Relaxed structures: MnFeCo2Ni4

A uniaxial stress strained MnFeCo2Ni4 along [100]. Positive strain is tensile. Indices refer to the conventional cell of the ordered crystal (Pmm2). On the tetragonal axes of the simpler crystal in which Co and Ni aren't told apart, [100] is of the type <001>. The atoms and the rest of the lattice relaxed, so that the only stress is the imposed one.

MnFeCo2Ni4 (Pmm2), -2% uniaxial strain along [100], spin-polarized, relaxed in PBE:
{"group": "Pmm2", "cell": {"a": 3.503, "b": 5.034, "c": 5.061}, "sites": [["Co", "2h", 0.5, 0.247, 0.2457], ["Fe", "1a", 0, 0, 0.0057], ["Mn", "1b", 0, 0.5, 0.4985], ["Ni", "1a", 0, 0, 0.5027], ["Ni", "1b", 0, 0.5, 0], ["Ni", "2h", 0.5, 0.2483, 0.7508]]}

MnFeCo2Ni4 (Pmm2), -1% uniaxial strain along [100], spin-polarized, relaxed in PBE:
{"group": "Pmm2", "cell": {"a": 3.539, "b": 5.015, "c": 5.043}, "sites": [["Co", "2h", 0.5, 0.247, 0.2457], ["Fe", "1a", 0, 0, 0.0058], ["Mn", "1b", 0, 0.5, 0.4985], ["Ni", "1a", 0, 0, 0.503], ["Ni", "1b", 0, 0.5, 0.9998], ["Ni", "2h", 0.5, 0.2484, 0.7508]]}

MnFeCo2Ni4 (Pmm2), +1% uniaxial strain along [100], spin-polarized, relaxed in PBE:
{"group": "Pmm2", "cell": {"a": 3.61, "b": 4.98, "c": 5.009}, "sites": [["Co", "2h", 0.5, 0.2471, 0.2457], ["Fe", "1a", 0, 0, 0.0063], ["Mn", "1b", 0, 0.5, 0.4982], ["Ni", "1a", 0, 0, 0.5038], ["Ni", "1b", 0, 0.5, 0.9992], ["Ni", "2h", 0.5, 0.2486, 0.7506]]}

MnFeCo2Ni4 (Pmm2), +2% uniaxial strain along [100], spin-polarized, relaxed in PBE:
{"group": "Pmm2", "cell": {"a": 3.646, "b": 4.964, "c": 4.993}, "sites": [["Co", "2h", 0.5, 0.2471, 0.2458], ["Fe", "1a", 0, 0, 0.0067], ["Mn", "1b", 0, 0.5, 0.4979], ["Ni", "1a", 0, 0, 0.5043], ["Ni", "1b", 0, 0.5, 0.9987], ["Ni", "2h", 0.5, 0.2487, 0.7505]]}

MnFeCo2Ni4 (Pmm2), +2% uniaxial strain along [100], other dimensions held, spin-polarized, relaxed in PBE:
{"group": "Pmm2", "cell": {"a": 3.646, "b": 4.997, "c": 5.026}, "sites": [["Co", "2h", 0.5, 0.2468, 0.2455], ["Fe", "1a", 0, 0, 0.0064], ["Mn", "1b", 0, 0.5, 0.4984], ["Ni", "1a", 0, 0, 0.5039], ["Ni", "1b", 0, 0.5, 0.9992], ["Ni", "2h", 0.5, 0.2485, 0.7506]]}
